Rh3Au (Cmmm)

Rh3Au was built from Pt3Au (Cmmm; itself made from Pt by substitution) by replacing Pt by Rh.

Method
We optimised the atoms and lattice with plane-wave r2SCAN in VASP, keeping the symmetry. We then ran RPA@r2SCAN (VASP) on the result. For comparison we relaxed it with PBEsol (VASP) and the machine-learned potential PET-OMAD-S.

Computing times, on virtual CPUs of a shared AMD EPYC server
Method | k-points | One run
r2SCAN (VASP) | 8×8×13 | not given
r2SCAN (GPAW) | 8×8×13 | 4.5 min on 6 CPUs
PBEsol (VASP) | 8×8×13 | not given
LAK (VASP) | 8×8×13 | not given
r2SCAN-L (VASP) | 8×8×13 | not given
RPA@r2SCAN (VASP) | n/a | not given
PET-OMAD-S | n/a | under 1 s on 1 CPU
PBEsol+DMFT (w2dynamics) | 16×10×10 | not given
One run is the wall time to compute the 4-atom cell from scratch, at fixed geometry with those k-points, plus any analysis of its bands, orbitals and charges, which differs between methods. The RPA's time for a cell covers about twenty starts of its program, on the primitive cell and several k-meshes, which count as one run. DMFT's k-points and times are for primitive cells, which can have fewer atoms, and one run covers its bands and all the iterations of its loop.

The RPA's numerical error is about 5 meV per atom in a crystal with a clear gap and 15 in one without, or at times three times that, so it doesn't resolve smaller differences. The Fermi velocity is from interpolated bands, which at times puts it 10 to 20% too low. The density of states is a broadened average over interpolated bands, and can be 20% or more from the value at the Fermi level itself.

Properties
Formation energy (eV/atom): r2SCAN gives 0.184, PBEsol gives 0.179, RPA@r2SCAN gives 0.154, PET-OMAD-S gives 0.158
Volume per atom (Å³): r2SCAN gives 14.68, PBEsol gives 14.34, PET-OMAD-S gives 14.27
Bulk modulus (GPa): PET-OMAD-S gives 241
Density of states at E_F (states/eV per atom): r2SCAN gives 1.60, PBEsol gives 1.65
Mean Fermi velocity (10⁵ m/s): r2SCAN gives 3.3, PBEsol gives 3.2

It has no band gap in r2SCAN, and the states at the Fermi level are mainly Rh d. Dynamical mean-field theory (PBEsol+DMFT in w2dynamics; U = 4.5 eV and J = 0.67 eV on Rh d) describes the paramagnet at 600 K. Such results depend on U and J. The paramagnet is a Fermi liquid. It has a mass enhancement of 1.3 and no large unscreened d moment.

Stability
At 0 K, PET-OMAD-S finds no imaginary vibration in a supercell of 64 atoms. In r2SCAN it is unstable against its elements.

Structure
The crystal is orthorhombic (Cmmm). Its primitive cell in JSON:
{"lattice_angstrom": [[2.7562, -3.8572, 0.0], [2.7562, 3.8572, 0.0], [0.0, 0.0, 2.7607]], "species": ["Rh", "Rh", "Rh", "Au"], "fractional": [[0.5, 0.0, 0.0], [0.5, 0.5, 0.5], [0.0, 0.5, 0.0], [0.0, 0.0, 0.5]]}